Monoclinic Zn3STe2 from first principles

Zn3STe2 was modelled from Zn3SSe2 (Cc) by replacing Se by Te.

Method
Our DFT code relaxed the cell in r2SCAN, with our DFT code's soft PAW datasets, plane waves to 500 eV, Gaussian smearing of 0.02 eV. That geometry also served for G0W0@r2SCAN (VASP). A copy was also relaxed with PBEsol (our DFT code).

Computing times, on virtual CPUs of a shared AMD EPYC server
Method | k-points | One run
r2SCAN (our DFT code) | 5×5×4 | 3.3 min on 1 CPU
PBEsol (our DFT code) | 5×5×4 | 1.8 min on 1 CPU
OFR2 (VASP) | 5×5×4 | not given
r2SCAN+D4 (our DFT code) | 5×5×4 | 2 min on 1 CPU
N12-SX (VASP) | 3×3×2 | not given
HSE06 (our DFT code) | 3×3×2 | 2.2 min on 2 CPUs
G0W0@r2SCAN (VASP) | 2×2×2 | not given
One run is the wall time to compute the 12-atom cell from scratch, at fixed geometry with those k-points, plus any analysis of its bands, orbitals and charges, which differs between methods.

The G0W0@r2SCAN gap is rough, as its basis and k-mesh aren't fully converged. Spin-orbit coupling is left out of the properties listed below, though the crystal holds Te. The formation energy's elemental references include the S8 molecule.

Structure
Monoclinic, Cc (No. 9), with a = 7.187 Å, b = 12.453 Å, c = 7.173 Å, β = 109.3°
S 4a (0.117, 0.0775, 0.366)
Zn 4a (0.010, 0.0703, 0.012), 4a (0.002, 0.2324, 0.481), 4a (0.464, 0.0831, 0.479)
Te 4a (0.119, 0.4143, 0.367), 4a (0.117, 0.2457, 0.867)

Stability
At 0 K, r2SCAN finds no imaginary vibration at the zone centre.

Properties
Property | Method and value
Band gap (eV) | r2SCAN gives 1.80, G0W0@r2SCAN gives 2.48, PBEsol gives 1.26
Formation energy (eV/atom) | r2SCAN gives −0.674, PBEsol gives −0.514
Volume per atom (Å³) | r2SCAN gives 25.24, PBEsol gives 24.67
Mean static permittivity | r2SCAN gives 10.3
Harmonic-mean electron mass (m_e) | r2SCAN gives 0.136

In r2SCAN the gap is direct; the valence edge is mainly Te p; the conduction edge is mainly Zn s and Te s.